Relaxed structures: Li3Ag2

In Li3Ag2, every Li atom was replaced by Na, Cd or Au. Each began in the structure of Li3Ag2, and the atoms and the lattice relaxed within its symmetry.

Li3Ag2 (P4/mmm), relaxed in PBEsol (Quantum ESPRESSO):
{"group": "P4/mmm", "cell": {"a": 3.159, "c": 15.719}, "sites": [["Ag", "2g", 0, 0, 0.2113], ["Ag", "2g", 0, 0, 0.4044], ["Li", "1a", 0, 0, 0], ["Li", "1d", 0.5, 0.5, 0.5], ["Li", "2h", 0.5, 0.5, 0.1168], ["Li", "2h", 0.5, 0.5, 0.3076]]}

Li3Ag2 (P4/mmm), relaxed in SCAN (VASP):
{"group": "P4/mmm", "cell": {"a": 3.194, "c": 15.622}, "sites": [["Ag", "2g", 0, 0, 0.2104], ["Ag", "2g", 0, 0, 0.404], ["Li", "1a", 0, 0, 0], ["Li", "1d", 0.5, 0.5, 0.5], ["Li", "2h", 0.5, 0.5, 0.1186], ["Li", "2h", 0.5, 0.5, 0.3073]]}

Li3Ag2 (P4/mmm), relaxed in PBE (SIESTA):
{"group": "P4/mmm", "cell": {"a": 3.215, "c": 15.828}, "sites": [["Ag", "2g", 0, 0, 0.2053], ["Ag", "2g", 0, 0, 0.4023], ["Li", "1a", 0, 0, 0], ["Li", "1d", 0.5, 0.5, 0.5], ["Li", "2h", 0.5, 0.5, 0.1114], ["Li", "2h", 0.5, 0.5, 0.304]]}

Na3Ag2 (P4/mmm), unstable to distortion according to a learned potential, relaxed in PBEsol (Quantum ESPRESSO):
{"group": "P4/mmm", "cell": {"a": 3.722, "c": 17.431}, "sites": [["Ag", "2g", 0, 0, 0.2429], ["Ag", "2g", 0, 0, 0.413], ["Na", "1a", 0, 0, 0], ["Na", "1d", 0.5, 0.5, 0.5], ["Na", "2h", 0.5, 0.5, 0.1434], ["Na", "2h", 0.5, 0.5, 0.3242]]}

Na3Ag2 (P4/mmm), unstable to distortion according to a learned potential, relaxed in PBE (SIESTA):
{"group": "P4/mmm", "cell": {"a": 3.759, "c": 17.742}, "sites": [["Ag", "2g", 0, 0, 0.2322], ["Ag", "2g", 0, 0, 0.4093], ["Na", "1a", 0, 0, 0], ["Na", "1d", 0.5, 0.5, 0.5], ["Na", "2h", 0.5, 0.5, 0.1367], ["Na", "2h", 0.5, 0.5, 0.3192]]}

Cd3Ag2 (P4/mmm), unstable to distortion according to a learned potential, relaxed in PBEsol (Quantum ESPRESSO):
{"group": "P4/mmm", "cell": {"a": 3.441, "c": 15.666}, "sites": [["Ag", "2g", 0, 0, 0.2059], ["Ag", "2g", 0, 0, 0.4021], ["Cd", "1a", 0, 0, 0], ["Cd", "1d", 0.5, 0.5, 0.5], ["Cd", "2h", 0.5, 0.5, 0.1088], ["Cd", "2h", 0.5, 0.5, 0.3043]]}

Cd3Ag2 (P4/mmm), unstable to distortion according to a learned potential, relaxed in PBE (SIESTA):
{"group": "P4/mmm", "cell": {"a": 3.496, "c": 16.244}, "sites": [["Ag", "2g", 0, 0, 0.2059], ["Ag", "2g", 0, 0, 0.4021], ["Cd", "1a", 0, 0, 0], ["Cd", "1d", 0.5, 0.5, 0.5], ["Cd", "2h", 0.5, 0.5, 0.1083], ["Cd", "2h", 0.5, 0.5, 0.3042]]}

Au3Ag2 (P4/mmm), unstable to distortion according to a learned potential, relaxed in SCAN (VASP):
{"group": "P4/mmm", "cell": {"a": 3.384, "c": 14.987}, "sites": [["Ag", "2g", 0, 0, 0.1998], ["Ag", "2g", 0, 0, 0.4], ["Au", "1a", 0, 0, 0], ["Au", "1d", 0.5, 0.5, 0.5], ["Au", "2h", 0.5, 0.5, 0.0997], ["Au", "2h", 0.5, 0.5, 0.2997]]}

Au3Ag2 (P4/mmm), unstable to distortion according to a learned potential, relaxed in PBE (SIESTA):
{"group": "P4/mmm", "cell": {"a": 3.412, "c": 15.608}, "sites": [["Ag", "2g", 0, 0, 0.2], ["Ag", "2g", 0, 0, 0.4001], ["Au", "1a", 0, 0, 0], ["Au", "1d", 0.5, 0.5, 0.5], ["Au", "2h", 0.5, 0.5, 0.1002], ["Au", "2h", 0.5, 0.5, 0.2999]]}

Au3Ag2 (P4/mmm), held on the lattice of Li3Ag2, relaxed in PBEsol (Quantum ESPRESSO):
{"group": "P4/mmm", "cell": {"a": 3.16, "c": 15.724}, "sites": [["Ag", "2g", 0, 0, 0.201], ["Ag", "2g", 0, 0, 0.4004], ["Au", "1a", 0, 0, 0], ["Au", "1d", 0.5, 0.5, 0.5], ["Au", "2h", 0.5, 0.5, 0.1014], ["Au", "2h", 0.5, 0.5, 0.3006]]}

Au3Ag2 (P4/mmm), held on the lattice of Li3Ag2, relaxed in PBE (SIESTA):
{"group": "P4/mmm", "cell": {"a": 3.215, "c": 15.826}, "sites": [["Ag", "2g", 0, 0, 0.2011], ["Ag", "2g", 0, 0, 0.4004], ["Au", "1a", 0, 0, 0], ["Au", "1d", 0.5, 0.5, 0.5], ["Au", "2h", 0.5, 0.5, 0.1017], ["Au", "2h", 0.5, 0.5, 0.3007]]}
